Relaxed structures: RbVOBr4

One point defect at a time was put into RbVOBr4: Br interstitial; H interstitial. The perfect cell has 28 atoms. Its lattice was held, and the atoms relaxed.

RbVOBr4 (C2), relaxed in r2SCAN+D3(BJ):
{"group": "C2", "cell": {"a": 12.297, "b": 4.533, "c": 7.45, "beta": 108.88}, "sites": [["Br", "4c", 0.1409, 0.5121, 0.3469], ["Br", "4c", 0.1503, 0.5072, 0.8033], ["O", "2b", 0, 0.0548, 0.5], ["Rb", "2a", 0, 0.0055, 0], ["V", "2b", 0, 0.4002, 0.5]]}

RbVOBr4 (C2), relaxed in rVV10:
{"group": "C2", "cell": {"a": 12.382, "b": 4.348, "c": 7.558, "beta": 108.85}, "sites": [["Br", "4c", 0.1432, 0.5139, 0.3478], ["Br", "4c", 0.1521, 0.5106, 0.8047], ["O", "2b", 0, 0.0376, 0.5], ["Rb", "2a", 0, 0.0079, 0], ["V", "2b", 0, 0.4047, 0.5]]}

A neutral Br interstitial in RbVOBr4 (C2), 28-atom cell, spin-polarized, relaxed in r2SCAN+D3(BJ):
29
Lattice="0 9.0652 0 2.3323 4.5326 -7.0757 -12.2962 0 0.1366" pbc="T T T"
Rb -4.365 6.657 -6.923
Rb -9.955 9.073 -6.822
Br -2.148 9.054 -6.665
Br -6.32 4.247 -5.804
Br 0.191 6.552 -5.756
Br -6.025 9.286 -5.776
Br 0.098 11.636 -5.787
Br -2.974 4.322 -4.986
Br -8.9 6.69 -4.574
Br -8.999 11.49 -4.643
Br -2.781 9.068 -4.212
V -5.049 3.74 -3.78
O 1.158 9.535 -3.689
V 1.191 11.103 -3.671
O -5.005 11.217 -3.657
O -10.974 4.546 -3.485
V -10.986 6.118 -3.521
O -5.297 7.359 -3.499
V -5.255 8.93 -3.497
Br -0.881 2.509 -2.51
Br -0.759 6.663 -2.55
Br -7.376 9.388 -2.548
Br -6.976 4.316 -2.437
Br -3.576 4.671 -1.965
Br -9.965 2.432 -1.352
Br -9.899 6.669 -1.391
Br -4.064 9.294 -1.357
Rb -6.452 6.945 -0.526
Rb -12.099 9.076 -0.174

A neutral Br interstitial in RbVOBr4 (C2), 28-atom cell, spin-polarized, relaxed in rVV10:
29
Lattice="0 8.6965 0 2.3553 4.3482 -7.1814 -12.3813 0 0.1506" pbc="T T T"
Rb -9.991 8.717 -6.958
Br -2.146 8.686 -6.749
Br -6.401 4.243 -5.856
Br -6.123 8.819 -5.869
Br 0.101 11.153 -5.857
Br 0.155 6.311 -5.828
Br -2.975 4.294 -5.018
Br -9.004 11.007 -4.682
Br -8.97 6.447 -4.645
Br -2.811 8.766 -4.257
V -5.113 3.769 -3.836
O 1.205 9.022 -3.75
O -5.23 6.782 -3.653
O -5.086 10.863 -3.744
V -5.243 8.378 -3.601
V -11.154 10.619 -3.567
O -11.063 4.326 -3.49
V -11.077 5.928 -3.542
Br -0.805 6.463 -2.57
Br -7.401 8.839 -2.631
Br -0.885 2.363 -2.524
Br -7.048 4.286 -2.475
Br -3.563 4.503 -1.976
Br -9.958 6.466 -1.378
Br -4.079 8.811 -1.381
Br -9.989 2.287 -1.345
Rb -6.555 6.696 -0.309
Rb -6.696 2.028 -0.054
Rb -12.235 8.717 -0.099

A neutral H interstitial in RbVOBr4 (C2), 28-atom cell, spin-polarized, relaxed in r2SCAN+D3(BJ):
29
Lattice="0 9.0652 0 2.3323 4.5326 -7.0757 -12.2962 0 0.1366" pbc="T T T"
Rb -9.905 4.585 -6.879
Rb -3.997 11.337 -6.792
Br -0.022 6.851 -5.687
Br -6.174 4.685 -5.629
Br -6.17 8.807 -5.592
Br -0.035 11.441 -5.631
Br -2.855 4.819 -4.669
Br -2.988 8.901 -4.587
Br -9.115 6.943 -4.523
Br -9.077 11.326 -4.51
V 1.111 10.893 -3.552
V -4.964 4.462 -3.466
O 1.113 4.832 -3.546
V 1.12 6.398 -3.546
O -5.027 6.696 -3.484
V -5.052 8.289 -3.497
O 1.101 9.329 -3.547
O -4.749 2.722 -3.393
H -3.862 2.37 -3.203
Br -1.033 2.285 -2.429
Br -7.14 4.686 -2.358
Br -0.93 6.965 -2.433
Br -7.097 8.873 -2.398
Br -3.909 8.86 -1.407
Br -10.086 2.366 -1.304
Br -3.847 4.835 -1.269
Br -10.021 6.832 -1.266
Rb -6.091 2.274 -0.218
Rb -0.182 4.597 -0.073

A neutral H interstitial in RbVOBr4 (C2), 28-atom cell, spin-polarized, relaxed in rVV10:
29
Lattice="0 8.6965 0 2.3553 4.3482 -7.1814 -12.3813 0 0.1506" pbc="T T T"
Rb -10.018 4.413 -7.018
Rb -3.994 10.887 -6.969
Br -0.029 6.583 -5.774
Br -6.234 4.455 -5.71
Br -6.226 8.547 -5.675
Br -0.053 10.983 -5.733
Br -2.864 4.588 -4.713
Br -9.137 6.636 -4.57
Br -2.972 8.605 -4.639
Br -9.11 10.919 -4.57
O 1.134 4.536 -3.599
V 1.136 6.133 -3.599
O 1.125 8.901 -3.596
V 1.134 10.496 -3.604
V -5.019 4.259 -3.516
O -5.08 6.41 -3.529
V -5.097 8.037 -3.537
O -4.79 2.497 -3.437
H -3.885 2.137 -3.28
Br -1.041 2.248 -2.467
Br -0.963 6.647 -2.477
Br -7.22 4.429 -2.403
Br -7.18 8.612 -2.425
Br -3.917 8.558 -1.4
Br -10.109 2.282 -1.295
Br -3.868 4.613 -1.289
Br -10.071 6.57 -1.269
Rb -6.144 2.198 -0.123
Rb -0.123 4.42 -0.028
